Computed properties of ZnHg4STe4 (Imm2)

This crystal was modelled from MgHg4STe4 (Imm2; itself made from MgHg4Te5 by substitution) by replacing Mg by Zn.

How was it computed?
r2SCAN: meta-GGA DFT (VASP), gave the structure
PBEsol: plane-wave DFT (VASP), relaxed for itself
PET-OMAD-S: machine-learned potential, relaxed for itself
optPBE-vdW: plane-wave DFT (VASP), relaxed for itself

Computing times, on virtual CPUs of a shared Intel Xeon server
Method | k-points | One run
r2SCAN (VASP) | 6×6×6 | 2.3 min on 16 CPUs
PBEsol (VASP) | 6×6×6 | 4.3 min on 2 CPUs
optPBE-vdW (VASP) | 6×6×6 | 3 min on 4 CPUs
PET-OMAD-S | n/a | under 1 s on 1 CPU
One run is the wall time to compute the 10-atom cell from scratch, at fixed geometry with those k-points, plus any analysis of its bands, orbitals and charges, which differs between methods.

The formation energy's elemental references include the S8 molecule. optPBE-vdW is a nonlocal van der Waals functional whose exchange was fitted to molecular dimers.

What does the calculation predict?
Property | Method and value
Formation energy (eV/atom) | r2SCAN gives −0.264, PBEsol gives −0.197, PET-OMAD-S gives −0.196
Volume per atom (Å³) | r2SCAN gives 31.96, PBEsol gives 31.15, PET-OMAD-S gives 31.13, optPBE-vdW gives 33.61

It has no band gap in r2SCAN.

What is known of its stability?
At 0 K, PET-OMAD-S finds a vibration that is very soft or unstable.

Where are the atoms?
The crystal is orthorhombic, Imm2 (No. 44), with a = 4.469 Å, b = 4.509 Å, c = 31.716 Å. Its sites are Zn 2a (0, 0, 0.5088); S 2b (0, 1/2, 0.0423); Te 2b (0, 1/2, 0.2479), 2b (1/2, 0, 0.3563), 2b (0, 1/2, 0.4645), 2b (1/2, 0, 0.1397); Hg 2a (0, 0, 0.0855), 2a (0, 0, 0.6933), 2a (0, 0, 0.3017), 2a (0, 0, 0.9100). Zn has 2 S at 2.47 and 2 Te at 2.66 Å.